Relaxed structures: Sc4CNSe2

In Sc4CNSe2, one Sc atom in 16 (next to 2 C and 1 N) was replaced by Ti, V or Ta. All runs used one cell of 32 atoms, in which the atoms and the lattice relaxed.

Sc4CNSe2 (P2/m), relaxed in r2SCAN:
{"group": "P2/m", "cell": {"a": 6.0, "b": 3.469, "c": 6.398, "beta": 108.19}, "sites": [["C", "1a", 0, 0, 0], ["N", "1e", 0.5, 0.5, 0], ["Sc", "2m", 0.2669, 0, 0.8051], ["Sc", "2n", 0.2317, 0.5, 0.1977], ["Se", "1f", 0, 0.5, 0.5], ["Se", "1g", 0.5, 0, 0.5]]}

Sc4CNSe2 (P2/m), relaxed in HSE06:
{"group": "P2/m", "cell": {"a": 5.978, "b": 3.457, "c": 6.391, "beta": 108.12}, "sites": [["C", "1a", 0, 0, 0], ["N", "1e", 0.5, 0.5, 0], ["Sc", "2m", 0.2668, 0, 0.8054], ["Sc", "2n", 0.2314, 0.5, 0.1972], ["Se", "1f", 0, 0.5, 0.5], ["Se", "1g", 0.5, 0, 0.5]]}

Sc4CNSe2 (P2/m), relaxed in HISS:
{"group": "P2/m", "cell": {"a": 5.973, "b": 3.454, "c": 6.375, "beta": 108.16}, "sites": [["C", "1a", 0, 0, 0], ["N", "1e", 0.5, 0.5, 0], ["Sc", "2m", 0.2665, 0, 0.8054], ["Sc", "2n", 0.2312, 0.5, 0.197], ["Se", "1f", 0, 0.5, 0.5], ["Se", "1g", 0.5, 0, 0.5]]}

Ti substituting for Sc (next to 2 C and 1 N) in Sc4CNSe2 (P2/m), 1 in 16, relaxed in r2SCAN:
32
Lattice="3.985 0 6.0691 -5.9796 6.9005 0.0012 -5.9796 -6.9005 0.0012" pbc="T T T"
C -5.953 -6.839 0.028
C -5.953 -3.512 0.028
N -8.968 -1.731 0.006
N -2.988 -1.72 0.005
C -5.979 -0.007 0.002
N -9.009 1.725 0.009
N -2.998 1.725 0.011
C -5.979 3.457 0.002
Ti -5.021 -5.175 1.076
Sc -7.95 -3.48 1.2
Sc -4.977 -1.742 1.216
Sc -7.989 -0.008 1.19
Sc -1.97 0.029 1.199
Sc -4.997 1.725 1.205
Sc -7.989 3.458 1.19
Sc -4.977 5.192 1.216
Se -4.013 -6.859 3.002
Se -4.013 -3.492 3.002
Se -6.979 -1.723 3.042
Se -0.999 -1.727 3.041
Se -3.978 -0.006 3.042
Se -6.98 1.725 3.027
Se -0.942 1.725 3.002
Se -3.978 3.456 3.042
Sc -2.982 -5.175 4.86
Sc -0.002 -3.465 4.892
Sc -2.981 -1.749 4.881
Sc -5.981 0.015 4.893
Sc -0.011 -0.011 4.9
Sc -3.002 1.725 4.875
Sc -0.011 3.461 4.9
Sc -2.981 5.199 4.881

Ti substituting for Sc (next to 2 C and 1 N) in Sc4CNSe2 (P2/m), 1 in 16, relaxed in PBEsol:
32
Lattice="3.9385 0 6.028 -5.9093 6.8214 0.0008 -5.9093 -6.8214 0.0008" pbc="T T T"
C -5.879 -6.757 0.029
C -5.879 -3.475 0.029
N -8.861 -1.712 0.006
N -2.952 -1.699 0.005
C -5.912 -0.008 0.003
N -8.914 1.705 0.014
N -2.959 1.705 0.01
C -5.912 3.418 0.003
Ti -4.95 -5.116 1.07
Sc -7.863 -3.437 1.19
Sc -4.916 -1.719 1.208
Sc -7.896 -0.009 1.183
Sc -1.954 0.026 1.19
Sc -4.936 1.705 1.199
Sc -7.896 3.419 1.183
Sc -4.916 5.13 1.208
Se -3.97 -6.776 2.979
Se -3.97 -3.457 2.979
Se -6.897 -1.705 3.021
Se -0.987 -1.706 3.02
Se -3.929 -0.006 3.021
Se -6.898 1.705 3.009
Se -0.925 1.705 2.978
Se -3.929 3.417 3.021
Sc -2.95 -5.116 4.827
Sc -2.95 -1.728 4.846
Sc -2.967 1.705 4.842
Sc -2.95 5.139 4.846
Sc 0.004 -3.419 4.855
Sc -5.906 0.008 4.856
Sc -0.008 -0.008 4.867
Sc -0.008 3.419 4.867

Ti substituting for Sc (next to 2 C and 1 N) in Sc4CNSe2 (P2/m), 1 in 16, relaxed in HSE06:
32
Lattice="3.9665 0 6.0626 -5.9556 6.8728 0.0037 -5.9556 -6.8728 0.0037" pbc="T T T"
C -5.934 -6.815 0.03
C -5.934 -3.494 0.03
N -8.933 -1.725 0.01
N -2.977 -1.711 0.006
C -5.952 -0.006 0.005
N -8.957 1.718 0.01
N -2.992 1.718 0.015
C -5.952 3.442 0.005
Ti -4.998 -5.155 1.071
Sc -7.909 -3.47 1.203
Sc -4.958 -1.742 1.215
Sc -7.965 -0.007 1.188
Sc -1.953 0.034 1.199
Sc -4.978 1.718 1.206
Sc -7.965 3.444 1.188
Sc -4.958 5.178 1.215
Se -4.002 -6.827 3
Se -4.002 -3.483 3
Se -6.952 -1.715 3.043
Se -0.996 -1.721 3.039
Se -3.963 -0.008 3.04
Se -6.954 1.718 3.024
Se -0.933 1.718 3
Se -3.963 3.444 3.04
Sc -2.962 -5.155 4.859
Sc -0.007 -3.457 4.893
Sc -2.969 -1.748 4.882
Sc -5.963 0.021 4.897
Sc -0.016 -0.014 4.9
Sc -2.999 1.718 4.875
Sc -0.016 3.45 4.9
Sc -2.969 5.184 4.882

V substituting for Sc (next to 2 C and 1 N) in Sc4CNSe2 (P2/m), 1 in 16, spin-polarized, relaxed in r2SCAN:
32
Lattice="3.9916 0 6.0533 -5.9869 6.9078 -0.0005 -5.9869 -6.9078 -0.0005" pbc="T T T"
C -5.993 -3.456 0
N -8.982 -1.729 0.01
N -2.995 -1.725 0.01
C -0.006 0.002 0
N -2.99 1.727 0.018
V -5.014 -5.181 1.082
Sc -7.965 -3.466 1.201
Sc -4.993 -1.746 1.21
Sc -7.989 0.005 1.183
Sc -1.978 0.012 1.201
Sc -4.993 1.727 1.204
Sc -7.989 3.449 1.183
Sc -4.993 5.2 1.21
Se -4.025 -6.843 2.977
Se -4.025 -3.519 2.977
Se -6.984 -1.715 3.035
Se -0.997 -1.739 3.035
Se -3.991 -0.012 3.039
Se -6.986 1.727 3.027
Se -0.931 1.727 2.986
Se -3.991 3.465 3.039
Sc -2.985 1.727 4.848
Sc -2.974 -5.181 4.878
Sc -0.021 -3.491 4.905
Sc -2.978 -1.763 4.86
Sc -6.008 0.037 4.905
Sc -0.002 -0.009 4.881
Sc -0.002 3.463 4.881
Sc -2.978 5.217 4.86
N -4.975 1.727 6.038
C -1.994 -0.002 6.051
C -1.994 3.455 6.051

V substituting for Sc (next to 2 C and 1 N) in Sc4CNSe2 (P2/m), 1 in 16, spin-polarized, relaxed in PBEsol:
32
Lattice="3.9322 0 6.0185 -5.8996 6.8055 0.0007 -5.8996 -6.8055 0.0007" pbc="T T T"
C -5.871 -6.743 0.026
C -5.871 -3.465 0.026
N -8.85 -1.706 0.013
N -2.95 -1.697 0.012
C -5.9 -0.007 0.002
N -8.887 1.701 0.005
N -2.957 1.701 0.019
C -5.9 3.41 0.002
V -4.962 -5.104 1.001
Sc -7.838 -3.442 1.2
Sc -4.904 -1.727 1.214
Sc -7.897 -0.006 1.182
Sc -1.938 0.039 1.2
Sc -4.931 1.701 1.201
Sc -7.897 3.409 1.182
Sc -4.904 5.13 1.214
Se -0.881 1.701 2.949
Se -3.983 -6.721 2.951
Se -3.983 -3.488 2.951
Se -6.883 -1.698 3.019
Se -0.984 -1.705 3.018
Se -3.922 -0.015 3.021
Se -6.889 1.701 3
Se -3.922 3.417 3.021
Sc -2.936 -5.104 4.829
Sc -2.933 -1.75 4.843
Sc -2.98 1.701 4.834
Sc -2.933 5.153 4.843
Sc -0.006 -3.432 4.863
Sc -5.906 0.03 4.864
Sc -0.003 -0.014 4.866
Sc -0.003 3.417 4.866

V substituting for Sc (next to 2 C and 1 N) in Sc4CNSe2 (P2/m), 1 in 16, spin-polarized, relaxed in HSE06:
32
Lattice="3.9802 0 6.0483 -5.9697 6.8931 -0.0006 -5.9697 -6.8931 -0.0006" pbc="T T T"
N -8.959 -1.722 0.009
N -2.989 -1.725 0.009
N -2.977 1.723 0.02
V -4.986 -5.17 1.114
Sc -7.942 -3.45 1.196
Sc -4.985 -1.739 1.202
Sc -7.96 0.011 1.18
Sc -1.973 0.004 1.197
Sc -4.977 1.723 1.2
Sc -7.96 3.436 1.18
Sc -4.985 5.186 1.202
Se -4.009 -6.832 2.983
Se -4.009 -3.508 2.983
Se -6.963 -1.71 3.031
Se -0.993 -1.737 3.032
Se -3.983 -0.01 3.034
Se -6.964 1.723 3.028
Se -0.934 1.723 2.99
Se -3.983 3.457 3.034
Sc -2.97 1.723 4.844
Sc -2.962 -5.17 4.884
Sc -0.026 -3.482 4.905
Sc -2.972 -1.752 4.853
Sc -5.996 0.035 4.905
Sc -0.003 -0.008 4.876
Sc -0.003 3.454 4.876
Sc -2.972 5.198 4.853
C -2.007 -3.426 6.035
C -1.988 0 6.046
N -4.942 1.723 6.023
C -1.988 3.446 6.046
C -2.007 6.872 6.035

V substituting for Sc (next to 2 C and 1 N) in Sc4CNSe2 (P2/m), 1 in 16, spin-polarized, relaxed in HISS:
32
Lattice="3.98 0 6.0359 -5.9693 6.8973 -0.0006 -5.9693 -6.8973 -0.0006" pbc="T T T"
N -8.96 -1.719 0.007
N -2.991 -1.73 0.008
N -2.973 1.724 0.019
V -4.983 -5.173 1.146
Sc -7.941 -3.447 1.19
Sc -4.988 -1.736 1.195
Sc -7.953 0.014 1.177
Sc -1.971 -0.002 1.191
Sc -4.975 1.724 1.195
Sc -7.953 3.434 1.177
Sc -4.988 5.184 1.195
Se -4.002 -6.85 2.989
Se -4.002 -3.496 2.989
Se -6.962 -1.711 3.022
Se -0.992 -1.737 3.023
Se -3.984 -0.008 3.025
Se -6.962 1.724 3.024
Se -0.951 1.724 2.996
Se -3.984 3.457 3.025
Sc -2.974 -1.744 4.84
Sc -2.965 1.724 4.833
Sc -2.974 5.192 4.84
Sc -2.962 -5.173 4.875
Sc -0.03 -3.48 4.895
Sc -5.999 0.031 4.894
Sc -0.005 -0.005 4.862
Sc -0.005 3.454 4.862
C -2.013 -3.414 6.013
C -1.987 0.001 6.034
N -4.93 1.724 6.004
C -1.987 3.448 6.034
C -2.013 6.863 6.013

Ta substituting for Sc (next to 2 C and 1 N) in Sc4CNSe2 (P2/m), 1 in 16, relaxed in r2SCAN:
32
Lattice="3.9835 0 6.0856 -5.9764 6.9034 0.0005 -5.9764 -6.9034 0.0005" pbc="T T T"
C -5.949 -6.852 0.023
C -5.949 -3.503 0.023
N -8.964 -1.74 0.005
N -2.987 -1.712 0.004
C -5.976 -0.004 0.006
N -9.005 1.726 0.019
N -3.007 1.726 0.006
C -5.976 3.455 0.006
Ta -5.011 -5.178 1.047
Sc -7.941 -3.494 1.199
Sc -4.968 -1.74 1.218
Sc -7.989 -0.019 1.195
Sc -1.965 0.042 1.198
Sc -5.003 1.726 1.211
Sc -7.989 3.471 1.195
Sc -4.968 5.192 1.218
Se -4.013 -6.864 3.008
Se -4.013 -3.492 3.008
Se -6.973 -1.734 3.046
Se -0.996 -1.718 3.046
Se -3.969 -0.008 3.049
Se -6.98 1.726 3.029
Se -0.935 1.726 3.003
Se -3.969 3.459 3.049
Sc -2.983 -5.178 4.868
Sc 0.001 -3.454 4.896
Sc -2.965 -1.76 4.906
Sc -5.975 0.002 4.896
Sc -0.013 -0.013 4.927
Sc -3.037 1.726 4.907
Sc -0.013 3.464 4.927
Sc -2.965 5.212 4.906

Ta substituting for Sc (next to 2 C and 1 N) in Sc4CNSe2 (P2/m), 1 in 16, relaxed in PBEsol:
32
Lattice="3.9374 0 6.0458 -5.9074 6.8251 0.0007 -5.9074 -6.8251 0.0007" pbc="T T T"
C -5.876 -6.768 0.023
C -5.876 -3.469 0.023
N -8.859 -1.721 0.005
N -2.951 -1.692 0.004
C -5.91 -0.005 0.007
N -8.913 1.706 0.02
N -2.966 1.706 0.005
C -5.91 3.418 0.007
Ta -4.942 -5.119 1.049
Sc -7.86 -3.447 1.188
Sc -4.909 -1.714 1.21
Sc -7.894 -0.02 1.19
Sc -1.953 0.035 1.187
Sc -4.944 1.706 1.204
Sc -7.894 3.433 1.19
Sc -4.909 5.127 1.21
Se -3.969 -6.786 2.989
Se -3.969 -3.452 2.989
Se -6.893 -1.717 3.027
Se -0.985 -1.696 3.026
Se -3.921 -0.006 3.03
Se -6.899 1.706 3.017
Se -0.925 1.706 2.982
Se -3.921 3.419 3.03
Sc -2.957 -5.119 4.835
Sc 0.01 -3.403 4.858
Sc -2.937 -1.733 4.872
Sc -5.898 -0.009 4.859
Sc -0.011 -0.008 4.894
Sc -3 1.706 4.877
Sc -0.011 3.421 4.894
Sc -2.937 5.146 4.872

Ta substituting for Sc (next to 2 C and 1 N) in Sc4CNSe2 (P2/m), 1 in 16, relaxed in HSE06:
32
Lattice="3.965 0 6.081 -5.951 6.8786 0.0021 -5.951 -6.8786 0.0021" pbc="T T T"
C -5.944 -6.866 0.013
C -5.944 -3.452 0.013
N -8.93 -1.73 0.005
N -2.979 -1.71 0.003
C -5.943 0.002 0.005
N -8.919 1.72 0.007
N -3.006 1.72 0.013
C -5.943 3.438 0.005
Ta -4.987 -5.159 1.058
Sc -7.881 -3.494 1.204
Sc -4.947 -1.757 1.212
Sc -7.978 -0.009 1.185
Sc -1.929 0.055 1.202
Sc -4.98 1.72 1.214
Sc -7.978 3.448 1.185
Sc -4.947 5.196 1.212
Se -3.998 -6.826 3.008
Se -3.998 -3.492 3.008
Se -6.943 -1.725 3.044
Se -0.992 -1.714 3.042
Se -3.957 -0.013 3.045
Se -6.957 1.72 3.019
Se -0.922 1.72 3.011
Se -3.957 3.452 3.045
Sc -2.947 -5.159 4.889
Sc -0.019 -3.467 4.907
Sc -2.951 -1.768 4.906
Sc -5.97 0.027 4.909
Sc -0.015 -0.02 4.933
Sc -3.026 1.72 4.899
Sc -0.015 3.459 4.933
Sc -2.951 5.207 4.906
